Relaxed structures: Li2TaNbO6

One point defect at a time was put into Li2TaNbO6: Li vacancy (site 1 of 2); F interstitial. The perfect cell has 40 atoms. Its lattice was held, and the atoms relaxed.

A neutral F interstitial in Li2TaNbO6 (R3), 40-atom cell, spin-polarized, relaxed in PBE (VASP):
{"group": "R3", "cell": {"a": 10.377, "c": 13.96}, "sites": [["F", "3a", 0, 0, 0.6605], ["Li", "3a", 0, 0, 0.2885], ["Li", "3a", 0, 0, 0.7925], ["Li", "9b", 0.1661, 0.3375, 0.6114], ["Li", "9b", 0.1669, 0.3372, 0.1151], ["Nb", "3a", 0, 0, 0.0027], ["Nb", "9b", 0.0061, 0.5009, 0.0003], ["O", "9b", 0.0006, 0.1818, 0.236], ["O", "9b", 0.0065, 0.6917, 0.2371], ["O", "9b", 0.013, 0.3124, 0.7304], ["O", "9b", 0.0214, 0.1625, 0.8995], ["O", "9b", 0.0264, 0.868, 0.4032], ["O", "9b", 0.1284, 0.6704, 0.4074], ["O", "9b", 0.1676, 0.1488, 0.0683], ["O", "9b", 0.17, 0.4759, 0.2208], ["Ta", "3a", 0, 0, 0.5128], ["Ta", "9b", 0.1658, 0.8302, 0.8344]]}
